Computed properties of K2VNbO6 (Fm-3m)

This crystal was built from K2TaNbO6 (Fm-3m; itself made from KTaO3 by substitution) by replacing Ta by V.

How was it computed?
We optimised the atoms and lattice with plane-wave PBE in Quantum ESPRESSO, keeping the symmetry. We then ran SCAN (VASP) on the result. For comparison we relaxed it with the machine-learned potential MACE-MPA-0.

Computing times, on virtual CPUs of a shared server
Method | k-points | One run
PBE (Quantum ESPRESSO) | 5×5×5 | 4.9 min on 1 CPU
SCAN (VASP) | 5×5×5 | not given
MACE-MPA-0 | n/a | under 1 s on 1 CPU
One run is the wall time to compute the 10-atom cell from scratch, at fixed geometry with those k-points, plus any analysis of its bands, orbitals and charges, which differs between methods.

A machine-learned potential finds that this structure, once disturbed, distorts and gains at least 66 meV per atom.

Where are the atoms?
The crystal is cubic (Fm-3m). Its primitive cell in fractional coordinates:
a, b, c = 5.55, 5.55, 5.55 Å; α, β, γ = 60°, 60°, 60°
O 0.2565 0.7435 0.2565
O 0.2565 0.2565 0.7435
O 0.7435 0.2565 0.2565
O 0.7435 0.2565 0.7435
O 0.7435 0.7435 0.2565
O 0.2565 0.7435 0.7435
K 0.25 0.25 0.25
K 0.75 0.75 0.75
Nb 0 0 0
V 0.5 0.5 0.5

Nb has 6 O at 2.01 Å; V has 6 O at 1.91 Å.

What does the calculation predict?
Band gap (eV): PBE gives 0.57, SCAN gives 0.79
Formation energy (eV/atom): PBE gives −2.301
Volume per atom (Å³): PBE gives 12.09, MACE-MPA-0 gives 12.36
Bulk modulus (GPa): MACE-MPA-0 gives 168

In PBE the gap is direct; the valence edge is mainly O p; the conduction edge is mainly V d and Nb d.

What is known of its stability?
At 0 K, MACE-MPA-0 finds it unstable, with imaginary vibration at the zone centre (down to 296i cm⁻¹).